Relaxed structures: MgSnO2

In MgSnO2, every Mg atom was replaced by Zn or Cd. Each began in the structure of MgSnO2, and the atoms and the lattice relaxed within its symmetry.

CdSnO2 (Imma), held on the lattice of MgSnO2, relaxed in PBE+D3(BJ) (VASP):
{"group": "Imma", "cell": {"a": 5.531, "b": 5.578, "c": 8.482}, "sites": [["Cd", "4e", 0, 0.25, 0.8604], ["O", "8g", 0.25, 0.0187, 0.25], ["Sn", "4e", 0, 0.25, 0.3771]]}
